Relaxed structures: NbSe2

A uniaxial stress strained a sheet of NbSe2 along a shortest lattice vector. Positive strain is tensile. The atoms and the rest of the lattice relaxed, so that the only stress is the imposed one.

A sheet of NbSe2, relaxed in WC (SIESTA):
3
Lattice="-1.7258 -2.9892 0 3.4516 0 0 0 0 16.3553" pbc="T T F"
Se 1.726 -0.996 6.49
Nb 0 0 8.178
Se 1.726 -0.996 9.866

A sheet of NbSe2, -1% uniaxial strain along a shortest lattice vector, relaxed in PBE (VASP):
3
Lattice="-1.7196 -3.0192 0 3.4393 0 0 0 0 16.3553" pbc="T T F"
Se 1.72 -1.008 6.496
Nb 1.72 -3.015 8.178
Se 1.72 -1.008 9.86

A sheet of NbSe2, -1% uniaxial strain along a shortest lattice vector, relaxed in PBEsol (GPAW):
3
Lattice="-1.6919 -2.9704 0 3.3837 0 0 0 0 16.3553" pbc="T T F"
Se 1.692 -0.992 6.503
Nb 1.692 -2.966 8.178
Se 1.692 -0.992 9.852

A sheet of NbSe2, -1% uniaxial strain along a shortest lattice vector, relaxed in WC (SIESTA):
3
Lattice="-1.7084 -3.0001 0 3.4169 0 0 0 0 16.3553" pbc="T T F"
Se 1.708 -1.002 6.486
Nb 1.708 -2.995 8.178
Se 1.708 -1.002 9.869

A sheet of NbSe2, +1% uniaxial strain along a shortest lattice vector, relaxed in PBE (VASP):
3
Lattice="-1.7544 -2.9976 0 3.5087 0 0 0 0 16.3553" pbc="T T F"
Se 1.754 -0.997 6.503
Nb 0 -0.004 8.178
Se 1.754 -0.997 9.852

A sheet of NbSe2, +1% uniaxial strain along a shortest lattice vector, relaxed in PBEsol (GPAW):
3
Lattice="-1.726 -2.9486 0 3.4521 0 0 0 0 16.3553" pbc="T T F"
Se 1.726 -0.981 6.511
Nb 0 -0.004 8.178
Se 1.726 -0.981 9.845

A sheet of NbSe2, +1% uniaxial strain along a shortest lattice vector, relaxed in WC (SIESTA):
3
Lattice="-1.743 -2.978 0 3.4859 0 0 0 0 16.3553" pbc="T T F"
Se 1.743 -0.99 6.493
Nb 0 -0.005 8.178
Se 1.743 -0.99 9.862

A sheet of NbSe2, +2% uniaxial strain along a shortest lattice vector, relaxed in PBE (VASP):
3
Lattice="-1.7717 -2.9858 0 3.5435 0 0 0 0 16.3553" pbc="T T F"
Se 1.772 -0.991 6.506
Nb 0 -0.008 8.178
Se 1.772 -0.991 9.849

A sheet of NbSe2, +2% uniaxial strain along a shortest lattice vector, relaxed in PBEsol (GPAW):
3
Lattice="-1.7431 -2.9374 0 3.4863 0 0 0 0 16.3553" pbc="T T F"
Se 1.743 -0.975 6.514
Nb 0 -0.009 8.178
Se 1.743 -0.975 9.841

A sheet of NbSe2, +2% uniaxial strain along a shortest lattice vector, relaxed in WC (SIESTA):
3
Lattice="-1.7602 -2.9662 0 3.5204 0 0 0 0 16.3553" pbc="T T F"
Se 1.76 -0.984 6.497
Nb 0 -0.01 8.178
Se 1.76 -0.984 9.859

A sheet of NbSe2, +2% uniaxial strain along a shortest lattice vector, other dimensions held, relaxed in PBE (VASP):
3
Lattice="-1.7717 -3.0086 0 3.5435 0 0 0 0 16.3553" pbc="T T F"
Se 1.772 -1 6.511
Nb 0 -0.006 8.178
Se 1.772 -1 9.845

A sheet of NbSe2, +2% uniaxial strain along a shortest lattice vector, other dimensions held, relaxed in PBEsol (GPAW):
3
Lattice="-1.7431 -2.96 0 3.4863 0 0 0 0 16.3553" pbc="T T F"
Se 1.743 -0.983 6.518
Nb 0 -0.006 8.178
Se 1.743 -0.983 9.837

A sheet of NbSe2, +2% uniaxial strain along a shortest lattice vector, other dimensions held, relaxed in WC (SIESTA):
3
Lattice="-1.7602 -2.989 0 3.5204 0 0 0 0 16.3553" pbc="T T F"
Se 1.76 -0.993 6.501
Nb 0 -0.007 8.178
Se 1.76 -0.993 9.854
